Relaxed structures: Ti3NbC2N2

A uniaxial stress strained Ti3NbC2N2 along [11-20]. Positive strain is tensile. The atoms and the rest of the lattice relaxed, so that the only stress is the imposed one.

Ti3NbC2N2 (R3m), relaxed in HSE06:
{"group": "R3m", "cell": {"a": 3.039, "c": 29.82}, "sites": [["C", "3a", 0, 0, 0.1268], ["C", "3a", 0, 0, 0.3764], ["N", "3a", 0, 0, 0.6214], ["N", "3a", 0, 0, 0.8755], ["Nb", "3a", 0, 0, 0.9999], ["Ti", "3a", 0, 0, 0.2494], ["Ti", "3a", 0, 0, 0.4997], ["Ti", "3a", 0, 0, 0.751]]}

Ti3NbC2N2 (R3m), -1.5% uniaxial strain along [11-20], relaxed in r2SCAN:
{"group": "Cm", "cell": {"a": 5.315, "b": 3.014, "c": 10.187, "beta": 100.12}, "sites": [["C", "2a", 0.1262, 0, 0.3802], ["C", "2a", 0.3754, 0, 0.1289], ["N", "2a", 0.1225, 0.5, 0.8641], ["N", "2a", 0.376, 0.5, 0.6264], ["Nb", "2a", 0.0005, 0, 0.0003], ["Ti", "2a", 0.2501, 0, 0.7471], ["Ti", "2a", 0.2504, 0.5, 0.2536], ["Ti", "2a", 0.4989, 0, 0.4994]]}

Ti3NbC2N2 (R3m), -1.5% uniaxial strain along [11-20], relaxed in PBEsol:
{"group": "Cm", "cell": {"a": 5.279, "b": 2.993, "c": 10.112, "beta": 100.18}, "sites": [["C", "2a", 0.126, 0, 0.3798], ["C", "2a", 0.3756, 0, 0.1293], ["N", "2a", 0.1225, 0.5, 0.8645], ["N", "2a", 0.3758, 0.5, 0.6259], ["Nb", "2a", 0.0002, 0, 0.9994], ["Ti", "2a", 0.25, 0, 0.747], ["Ti", "2a", 0.2506, 0.5, 0.2539], ["Ti", "2a", 0.4993, 0, 0.5003]]}

Ti3NbC2N2 (R3m), -1.5% uniaxial strain along [11-20], relaxed in HSE06:
{"group": "Cm", "cell": {"a": 5.279, "b": 2.994, "c": 10.138, "beta": 100.12}, "sites": [["C", "2a", 0.1261, 0, 0.3803], ["C", "2a", 0.3755, 0, 0.1294], ["N", "2a", 0.1225, 0.5, 0.8639], ["N", "2a", 0.376, 0.5, 0.6263], ["Nb", "2a", 0.0003, 0, 0.9998], ["Ti", "2a", 0.2502, 0.5, 0.2532], ["Ti", "2a", 0.2506, 0, 0.7479], ["Ti", "2a", 0.4988, 0, 0.4993]]}

Ti3NbC2N2 (R3m), -3% uniaxial strain along [11-20], relaxed in r2SCAN:
{"group": "Cm", "cell": {"a": 5.332, "b": 2.968, "c": 10.234, "beta": 100.24}, "sites": [["C", "2a", 0.1256, 0, 0.3802], ["C", "2a", 0.3745, 0, 0.1293], ["N", "2a", 0.1235, 0.5, 0.8638], ["N", "2a", 0.3765, 0.5, 0.6262], ["Nb", "2a", 0.001, 0, 0.0004], ["Ti", "2a", 0.2496, 0.5, 0.2537], ["Ti", "2a", 0.2513, 0, 0.7469], ["Ti", "2a", 0.4979, 0, 0.4995]]}

Ti3NbC2N2 (R3m), -3% uniaxial strain along [11-20], relaxed in PBEsol:
{"group": "Cm", "cell": {"a": 5.295, "b": 2.947, "c": 10.163, "beta": 100.35}, "sites": [["C", "2a", 0.1255, 0, 0.3798], ["C", "2a", 0.3749, 0, 0.1296], ["N", "2a", 0.1234, 0.5, 0.8643], ["N", "2a", 0.3762, 0.5, 0.6257], ["Nb", "2a", 0.0006, 0, 0.9995], ["Ti", "2a", 0.2499, 0.5, 0.254], ["Ti", "2a", 0.2511, 0, 0.7468], ["Ti", "2a", 0.4984, 0, 0.5004]]}

Ti3NbC2N2 (R3m), -3% uniaxial strain along [11-20], relaxed in HSE06:
{"group": "Cm", "cell": {"a": 5.294, "b": 2.948, "c": 10.186, "beta": 100.27}, "sites": [["C", "2a", 0.1256, 0.5, 0.8702], ["C", "2a", 0.3745, 0.5, 0.6197], ["N", "2a", 0.1234, 0, 0.3739], ["N", "2a", 0.3762, 0, 0.1364], ["Nb", "2a", 0.4994, 0.5, 0], ["Ti", "2a", 0.002, 0.5, 0.5006], ["Ti", "2a", 0.2482, 0.5, 0.2525], ["Ti", "2a", 0.2507, 0, 0.7467]]}

Ti3NbC2N2 (R3m), -4.5% uniaxial strain along [11-20], relaxed in r2SCAN:
{"group": "Cm", "cell": {"a": 5.348, "b": 2.922, "c": 10.288, "beta": 100.4}, "sites": [["C", "2a", 0.1249, 0, 0.3802], ["C", "2a", 0.3736, 0, 0.1297], ["N", "2a", 0.1245, 0.5, 0.8635], ["N", "2a", 0.3771, 0.5, 0.626], ["Nb", "2a", 0.0016, 0, 0.0006], ["Ti", "2a", 0.2487, 0.5, 0.2539], ["Ti", "2a", 0.2529, 0, 0.7466], ["Ti", "2a", 0.4967, 0, 0.4995]]}

Ti3NbC2N2 (R3m), -4.5% uniaxial strain along [11-20], relaxed in PBEsol:
{"group": "Cm", "cell": {"a": 5.311, "b": 2.902, "c": 10.22, "beta": 100.54}, "sites": [["C", "2a", 0.1248, 0, 0.3798], ["C", "2a", 0.3742, 0, 0.13], ["N", "2a", 0.1242, 0.5, 0.864], ["N", "2a", 0.3766, 0.5, 0.6255], ["Nb", "2a", 0.0012, 0, 0.9996], ["Ti", "2a", 0.2492, 0.5, 0.2542], ["Ti", "2a", 0.2523, 0, 0.7464], ["Ti", "2a", 0.4974, 0, 0.5004]]}

Ti3NbC2N2 (R3m), -4.5% uniaxial strain along [11-20], relaxed in HSE06:
{"group": "Cm", "cell": {"a": 5.309, "b": 2.902, "c": 10.242, "beta": 100.45}, "sites": [["C", "2a", 0.1247, 0, 0.3803], ["C", "2a", 0.3733, 0, 0.1302], ["N", "2a", 0.125, 0.5, 0.8632], ["N", "2a", 0.3773, 0.5, 0.626], ["Nb", "2a", 0.0012, 0, 0.0003], ["Ti", "2a", 0.2483, 0.5, 0.2536], ["Ti", "2a", 0.2534, 0, 0.7471], ["Ti", "2a", 0.4969, 0, 0.4995]]}

Ti3NbC2N2 (R3m), -4.5% uniaxial strain along [11-20], other dimensions held, relaxed in r2SCAN:
{"group": "Cm", "cell": {"a": 5.3, "b": 2.922, "c": 10.143, "beta": 100.03}, "sites": [["C", "2a", 0.1252, 0, 0.3802], ["C", "2a", 0.3742, 0, 0.1299], ["N", "2a", 0.1239, 0.5, 0.8634], ["N", "2a", 0.3767, 0.5, 0.6259], ["Nb", "2a", 0.0014, 0, 0.0002], ["Ti", "2a", 0.2492, 0.5, 0.254], ["Ti", "2a", 0.2521, 0, 0.7466], ["Ti", "2a", 0.4974, 0, 0.4998]]}

Ti3NbC2N2 (R3m), -4.5% uniaxial strain along [11-20], other dimensions held, relaxed in PBEsol:
{"group": "Cm", "cell": {"a": 5.263, "b": 2.902, "c": 10.065, "beta": 100.04}, "sites": [["C", "2a", 0.1251, 0, 0.3798], ["C", "2a", 0.3745, 0, 0.1303], ["N", "2a", 0.1238, 0.5, 0.8638], ["N", "2a", 0.3764, 0.5, 0.6254], ["Nb", "2a", 0.001, 0, 0.9994], ["Ti", "2a", 0.2495, 0.5, 0.2543], ["Ti", "2a", 0.2519, 0, 0.7464], ["Ti", "2a", 0.4978, 0, 0.5006]]}

Ti3NbC2N2 (R3m), -4.5% uniaxial strain along [11-20], other dimensions held, relaxed in HSE06:
{"group": "Cm", "cell": {"a": 5.264, "b": 2.902, "c": 10.092, "beta": 100.01}, "sites": [["C", "2a", 0.125, 0, 0.3803], ["C", "2a", 0.3739, 0, 0.1303], ["N", "2a", 0.1244, 0.5, 0.8631], ["N", "2a", 0.3769, 0.5, 0.6259], ["Nb", "2a", 0.001, 0, 0.9999], ["Ti", "2a", 0.2487, 0.5, 0.2537], ["Ti", "2a", 0.2526, 0, 0.7472], ["Ti", "2a", 0.4974, 0, 0.4997]]}
